Relaxed structures: CaPbF4

Biaxial strain was applied to CaPbF4 in the (0001) plane. Positive strain is tensile. Indices refer to the conventional cell of the ordered crystal (R-3m). On the cubic axes of the simpler crystal in which Ca and Pb aren't told apart, (0001) is of the type {111}. The atoms and the rest of the lattice relaxed, so that the only stress is the imposed one.

CaPbF4 (R-3m), -2% biaxial strain in the (0001) plane, relaxed in PBEsol (VASP):
{"group": "R-3m", "cell": {"a": 3.931, "c": 20.065}, "sites": [["Ca", "3a", 0, 0, 0], ["F", "6c", 0, 0, 0.1169], ["F", "6c", 0, 0, 0.3707], ["Pb", "3b", 0, 0, 0.5]]}

CaPbF4 (R-3m), -1% biaxial strain in the (0001) plane, relaxed in PBEsol (VASP):
{"group": "R-3m", "cell": {"a": 3.971, "c": 19.846}, "sites": [["Ca", "3a", 0, 0, 0], ["F", "6c", 0, 0, 0.1177], ["F", "6c", 0, 0, 0.3702], ["Pb", "3b", 0, 0, 0.5]]}

CaPbF4 (R-3m), +1% biaxial strain in the (0001) plane, relaxed in PBEsol (VASP):
{"group": "R-3m", "cell": {"a": 4.051, "c": 19.432}, "sites": [["Ca", "3a", 0, 0, 0], ["F", "6c", 0, 0, 0.1191], ["F", "6c", 0, 0, 0.3691], ["Pb", "3b", 0, 0, 0.5]]}

CaPbF4 (R-3m), +2% biaxial strain in the (0001) plane, relaxed in PBEsol (VASP):
{"group": "R-3m", "cell": {"a": 4.091, "c": 19.235}, "sites": [["Ca", "3a", 0, 0, 0], ["F", "6c", 0, 0, 0.1198], ["F", "6c", 0, 0, 0.3685], ["Pb", "3b", 0, 0, 0.5]]}

CaPbF4 (R-3m), +2% biaxial strain in the (0001) plane, other dimensions held, relaxed in PBEsol (VASP):
{"group": "R-3m", "cell": {"a": 4.091, "c": 19.634}, "sites": [["Ca", "3a", 0, 0, 0], ["F", "6c", 0, 0, 0.1191], ["F", "6c", 0, 0, 0.3694], ["Pb", "3b", 0, 0, 0.5]]}
